Relaxed structures: LiPd2Sn

In LiPd2Sn, every Sn atom was replaced by Zn, Ge or Sb. Each began in the structure of LiPd2Sn, and the atoms and the lattice relaxed within its symmetry.

LiPd2Sn (Fm-3m), relaxed in PBE (VASP):
{"group": "Fm-3m", "cell": {"a": 6.352}, "sites": [["Li", "4b", 0, 0, 0.5], ["Pd", "8c", 0.25, 0.25, 0.25], ["Sn", "4a", 0, 0, 0]]}

LiPd2Sn (Fm-3m), relaxed in PW91 (SIESTA):
{"group": "Fm-3m", "cell": {"a": 6.381}, "sites": [["Li", "4b", 0, 0, 0.5], ["Pd", "8c", 0.25, 0.25, 0.25], ["Sn", "4a", 0, 0, 0]]}

LiPd2Zn (Fm-3m), relaxed in PBE (VASP):
{"group": "Fm-3m", "cell": {"a": 6.055}, "sites": [["Li", "4b", 0, 0, 0.5], ["Pd", "8c", 0.25, 0.25, 0.25], ["Zn", "4a", 0, 0, 0]]}

LiPd2Zn (Fm-3m), relaxed in PW91 (SIESTA):
{"group": "Fm-3m", "cell": {"a": 6.042}, "sites": [["Li", "4b", 0, 0, 0.5], ["Pd", "8c", 0.25, 0.25, 0.25], ["Zn", "4a", 0, 0, 0]]}

LiPd2Sb (Fm-3m), relaxed in PBE (VASP):
{"group": "Fm-3m", "cell": {"a": 6.369}, "sites": [["Li", "4b", 0, 0, 0.5], ["Pd", "8c", 0.25, 0.25, 0.25], ["Sb", "4a", 0, 0, 0]]}

LiPd2Sb (Fm-3m), relaxed in PW91 (SIESTA):
{"group": "Fm-3m", "cell": {"a": 6.41}, "sites": [["Li", "4b", 0, 0, 0.5], ["Pd", "8c", 0.25, 0.25, 0.25], ["Sb", "4a", 0, 0, 0]]}

LiPd2Zn (Fm-3m), held on the lattice of LiPd2Sn, relaxed in PBE (VASP):
{"group": "Fm-3m", "cell": {"a": 6.352}, "sites": [["Li", "4b", 0, 0, 0.5], ["Pd", "8c", 0.25, 0.25, 0.25], ["Zn", "4a", 0, 0, 0]]}

LiPd2Zn (Fm-3m), held on the lattice of LiPd2Sn, relaxed in r2SCAN (GPAW):
{"group": "Fm-3m", "cell": {"a": 6.307}, "sites": [["Li", "4b", 0, 0, 0.5], ["Pd", "8c", 0.25, 0.25, 0.25], ["Zn", "4a", 0, 0, 0]]}

LiPd2Zn (Fm-3m), held on the lattice of LiPd2Sn, relaxed in PW91 (SIESTA):
{"group": "Fm-3m", "cell": {"a": 6.382}, "sites": [["Li", "4b", 0, 0, 0.5], ["Pd", "8c", 0.25, 0.25, 0.25], ["Zn", "4a", 0, 0, 0]]}
